Relaxed structures: BaSrS2O8

In BaSrS2O8, one O atom in 24 (1-fold site) was replaced by N or Cl. All runs used one cell of 36 atoms, in which the atoms and the lattice relaxed.

BaSrS2O8 (P-3m1), relaxed in r2SCAN+D4:
{"group": "P-3m1", "cell": {"a": 5.394, "c": 7.997}, "sites": [["Ba", "1a", 0, 0, 0], ["O", "2d", "1/3", "2/3", 0.9667], ["O", "6i", 0.1842, 0.3683, 0.7199], ["S", "2d", "1/3", "2/3", 0.7824], ["Sr", "1b", 0, 0, 0.5]]}

N substituting for O (1-fold site) in BaSrS2O8 (P-3m1), 1 in 24, spin-polarized, relaxed in r2SCAN:
{"group": "R3", "cell": {"a": 9.379, "c": 24.148}, "sites": [["Ba", "9b", 0.0014, 0.6669, 0.3337], ["N", "3a", 0, 0, 0.9906], ["O", "3a", 0, 0, 0.3219], ["O", "3a", 0, 0, 0.6547], ["O", "9b", 0.0001, 0.8513, 0.2402], ["O", "9b", 0.0002, 0.8513, 0.9051], ["O", "9b", 0.0005, 0.8515, 0.573], ["O", "9b", 0.0006, 0.4821, 0.4272], ["O", "9b", 0.0036, 0.3355, 0.3453], ["O", "9b", 0.1488, 0.3345, 0.093], ["O", "9b", 0.1497, 0.3337, 0.4273], ["S", "3a", 0, 0, 0.2609], ["S", "3a", 0, 0, 0.5936], ["S", "3a", 0, 0, 0.9262], ["S", "9b", 0.0014, 0.334, 0.4063], ["Sr", "9b", 0.0008, 0.6643, 0.833]]}

N substituting for O (1-fold site) in BaSrS2O8 (P-3m1), 1 in 24, spin-polarized, relaxed in PBEsol:
{"group": "R3", "cell": {"a": 9.337, "c": 24.002}, "sites": [["Ba", "9b", 0.0003, 0.6656, 0.3337], ["N", "3a", 0, 0, 0.9914], ["O", "3a", 0, 0, 0.3229], ["O", "3a", 0, 0, 0.6558], ["O", "9b", 0.0006, 0.4835, 0.4273], ["O", "9b", 0.001, 0.8502, 0.5733], ["O", "9b", 0.0027, 0.336, 0.3442], ["O", "9b", 0.1503, 0.3348, 0.0929], ["O", "9b", 0.1504, 0.1501, 0.9051], ["O", "9b", 0.1505, 0.1501, 0.2404], ["O", "9b", 0.1514, 0.3339, 0.4268], ["S", "3a", 0, 0, 0.2613], ["S", "3a", 0, 0, 0.5941], ["S", "3a", 0, 0, 0.9266], ["S", "9b", 0.0014, 0.3342, 0.4059], ["Sr", "9b", 0.0005, 0.6639, 0.8331]]}

N substituting for O (1-fold site) in BaSrS2O8 (P-3m1), 1 in 24, spin-polarized, relaxed in r2SCAN+D4:
{"group": "R3", "cell": {"a": 9.348, "c": 24.043}, "sites": [["Ba", "9b", 0.0017, 0.6672, 0.3337], ["N", "3a", 0, 0, 0.9912], ["O", "3a", 0, 0, 0.3224], ["O", "3a", 0, 0, 0.6552], ["O", "9b", 0, 0.4823, 0.4269], ["O", "9b", 0.0004, 0.851, 0.9053], ["O", "9b", 0.0008, 0.8513, 0.5731], ["O", "9b", 0.0039, 0.3354, 0.3447], ["O", "9b", 0.1491, 0.1491, 0.2403], ["O", "9b", 0.1493, 0.3345, 0.0928], ["O", "9b", 0.1499, 0.334, 0.4274], ["S", "3a", 0, 0, 0.2611], ["S", "3a", 0, 0, 0.5939], ["S", "3a", 0, 0, 0.9265], ["S", "9b", 0.0013, 0.334, 0.406], ["Sr", "9b", 0.0009, 0.6644, 0.833]]}

Cl substituting for O (1-fold site) in BaSrS2O8 (P-3m1), 1 in 24, spin-polarized, relaxed in r2SCAN:
{"group": "R3", "cell": {"a": 9.444, "c": 24.288}, "sites": [["Ba", "9b", 0.0027, 0.6779, 0.6663], ["Cl", "3a", 0, 0, 0.3069], ["O", "3a", 0, 0, 0.0109], ["O", "3a", 0, 0, 0.6811], ["O", "9b", 0.0018, 0.853, 0.0922], ["O", "9b", 0.0034, 0.4914, 0.239], ["O", "9b", 0.0052, 0.8547, 0.7622], ["O", "9b", 0.0056, 0.3203, 0.654], ["O", "9b", 0.0082, 0.8542, 0.4349], ["O", "9b", 0.0141, 0.4839, 0.5758], ["O", "9b", 0.1456, 0.3383, 0.2372], ["S", "3a", 0, 0, 0.0715], ["S", "3a", 0, 0, 0.4166], ["S", "3a", 0, 0, 0.7419], ["S", "9b", 0.0029, 0.3436, 0.26], ["Sr", "9b", 0.0157, 0.6766, 0.8354]]}

Cl substituting for O (1-fold site) in BaSrS2O8 (P-3m1), 1 in 24, spin-polarized, relaxed in PBEsol:
{"group": "R3", "cell": {"a": 9.401, "c": 24.133}, "sites": [["Ba", "9b", 0.003, 0.6793, 0.6663], ["Cl", "3a", 0, 0, 0.3072], ["O", "3a", 0, 0, 0.0098], ["O", "3a", 0, 0, 0.6801], ["O", "9b", 0.0011, 0.8511, 0.092], ["O", "9b", 0.0029, 0.4916, 0.239], ["O", "9b", 0.0051, 0.3194, 0.6551], ["O", "9b", 0.0058, 0.8536, 0.7621], ["O", "9b", 0.0078, 0.8525, 0.4343], ["O", "9b", 0.0127, 0.4853, 0.5763], ["O", "9b", 0.147, 0.3375, 0.2374], ["S", "3a", 0, 0, 0.0711], ["S", "3a", 0, 0, 0.4154], ["S", "3a", 0, 0, 0.7416], ["S", "9b", 0.0029, 0.3428, 0.2605], ["Sr", "9b", 0.0148, 0.6758, 0.8353]]}

Cl substituting for O (1-fold site) in BaSrS2O8 (P-3m1), 1 in 24, spin-polarized, relaxed in r2SCAN+D4:
{"group": "R3", "cell": {"a": 9.388, "c": 24.2}, "sites": [["Ba", "9b", 0.0022, 0.6769, 0.6663], ["Cl", "3a", 0, 0, 0.3068], ["O", "3a", 0, 0, 0.0105], ["O", "3a", 0, 0, 0.6806], ["O", "9b", 0.0034, 0.4923, 0.2393], ["O", "9b", 0.0056, 0.3213, 0.6544], ["O", "9b", 0.0144, 0.4849, 0.5757], ["O", "9b", 0.0202, 0.8624, 0.0921], ["O", "9b", 0.022, 0.8634, 0.7619], ["O", "9b", 0.0297, 0.8661, 0.4352], ["O", "9b", 0.1461, 0.3384, 0.2373], ["S", "3a", 0, 0, 0.0713], ["S", "3a", 0, 0, 0.4169], ["S", "3a", 0, 0, 0.7416], ["S", "9b", 0.0026, 0.3435, 0.2602], ["Sr", "9b", 0.0157, 0.6761, 0.8351]]}
